Relaxed structures: AlBN2

In AlBN2, a fraction x of the N atoms was replaced by P. Every composition used one cell of 8 atoms with 4 of these sites, and the atoms and the lattice relaxed.

Al2B2PN3 (Pm), relaxed in PBEsol (GPAW):
{"group": "Pm", "cell": {"a": 5.074, "b": 2.813, "c": 5.382, "beta": 91.37}, "sites": [["Al", "1a", 0.463, 0, 0.6229], ["Al", "1a", 0.9852, 0, 0.3234], ["B", "1b", 0.0521, 0.5, 0.8514], ["B", "1b", 0.4738, 0.5, 0.1827], ["N", "1a", 0.1063, 0, 0.6926], ["N", "1a", 0.5895, 0, 0.3073], ["N", "1b", 0.1607, 0.5, 0.1389], ["P", "1b", 0.6695, 0.5, 0.8808]]}

AlBPN (Pmc21), relaxed in PBEsol (GPAW):
{"group": "Pmc2_1", "cell": {"a": 3.226, "b": 5.726, "c": 4.999}, "sites": [["Al", "2a", 0, 0.2794, 0.4432], ["B", "2b", 0.5, 0.1179, 0.0349], ["N", "2b", 0.5, 0.112, 0.3616], ["P", "2a", 0, 0.3024, 0.9104]]}

AlBP2 (Pmc21), relaxed in PBEsol (GPAW):
{"group": "Pmc2_1", "cell": {"a": 3.456, "b": 6.241, "c": 5.824}, "sites": [["Al", "2a", 0, 0.334, 0.5006], ["B", "2b", 0.5, 0.1474, 0.0008], ["P", "2a", 0, 0.2974, 0.9037], ["P", "2b", 0.5, 0.1342, 0.3449]]}
